Mg4RhNi (P4/mmm)

Mg4RhNi was built from Mg4RhCu (P4/mmm) by replacing Cu by Ni.

Structure relaxed by r2SCAN in our DFT code. Relaxed separately: the hybrid HSE06 (our DFT code).

Computing times, on virtual CPUs of a shared AMD EPYC server
Method | k-points | One run
r2SCAN (our DFT code) | 12×12×4 | 63 s on 1 CPU
r2SCAN-L (VASP) | 12×12×4 | not given
r2SCAN+SOC (our DFT code) | 12×12×4 | 87 s on 1 CPU
HSE06 (our DFT code) | 10×10×3 | 50 s on 4 CPUs
One run is the wall time to compute the 6-atom cell from scratch, at fixed geometry with those k-points, plus any analysis of its bands, orbitals and charges, which differs between methods.

The properties listed below are for a state with no moment on Ni. The plasma energy is the unscreened one, from the bands' slopes on the Fermi surface, which was sampled on a fine grid of its own, and not on the k-mesh. It is not the plasmon's energy, which is shifted by transitions between bands. Among metals that have been measured, Drude fits to optical data mostly come within 10% of such values for simple and noble metals. They are up to about 40% lower for transition metals and their compounds, and lower still for strongly correlated ones. The mean over directions is a root mean square. The resistivity is only the part that phonons cause in a perfect, ordered crystal, by the Boltzmann equation with harmonic phonons and no thermal expansion. In tests, half of 74 compounds measured 1.1 to 2 times r2SCAN's value, or 1.2 to 2.1 times PBEsol's, in part from their defects. A quarter measured more, carbides often several times as much, and a few about a third less than was computed. The mean over directions is the inverse of the mean conductivity, and is near a polycrystal's value. HSE06 tends to make a metal's bands too wide and its moments too large, so a GGA is often nearer to measurement.

data_Mg4RhNi
_symmetry_space_group_name_H-M 'P4/mmm'
_symmetry_Int_Tables_number 123
_cell_length_a 3.135
_cell_length_b 3.135
_cell_length_c 10.197
_cell_angle_alpha 90
_cell_angle_beta 90
_cell_angle_gamma 90
loop_
_atom_site_label
_atom_site_fract_x
_atom_site_fract_y
_atom_site_fract_z
Mg1 0 0 0.3585
Mg2 0.5 0.5 0.1428
Ni1 0.5 0.5 0.5
Rh1 0 0 0

Formation energy (eV/atom): r2SCAN gives −0.249, HSE06 gives −0.330
Volume per atom (Å³): r2SCAN gives 16.71, HSE06 gives 16.86
Resistivity from phonons at 300 K (mean over directions), in μΩ cm: r2SCAN gives 7.21
Drude plasma energy (mean over directions), in eV: r2SCAN gives 5.25

It has no band gap in r2SCAN. It has none in HSE06 either.

At 0 K, r2SCAN finds no imaginary vibration in a supercell of 192 atoms.